Relaxed structures: NiFe

Hydrostatic pressure was applied to NiFe. The atoms and the lattice relaxed at each pressure.

NiFe (Pm-3m), at 2.5 GPa, spin-polarized, relaxed in PBE (GPAW):
{"group": "Pm-3m", "cell": {"a": 2.845}, "sites": [["Fe", "1a", 0, 0, 0], ["Ni", "1b", 0.5, 0.5, 0.5]]}

NiFe (Pm-3m), at 5 GPa, spin-polarized, relaxed in PBE (GPAW):
{"group": "Pm-3m", "cell": {"a": 2.832}, "sites": [["Fe", "1a", 0, 0, 0], ["Ni", "1b", 0.5, 0.5, 0.5]]}

NiFe (Pm-3m), at 7.5 GPa, spin-polarized, relaxed in PBE (GPAW):
{"group": "Pm-3m", "cell": {"a": 2.821}, "sites": [["Fe", "1a", 0, 0, 0], ["Ni", "1b", 0.5, 0.5, 0.5]]}
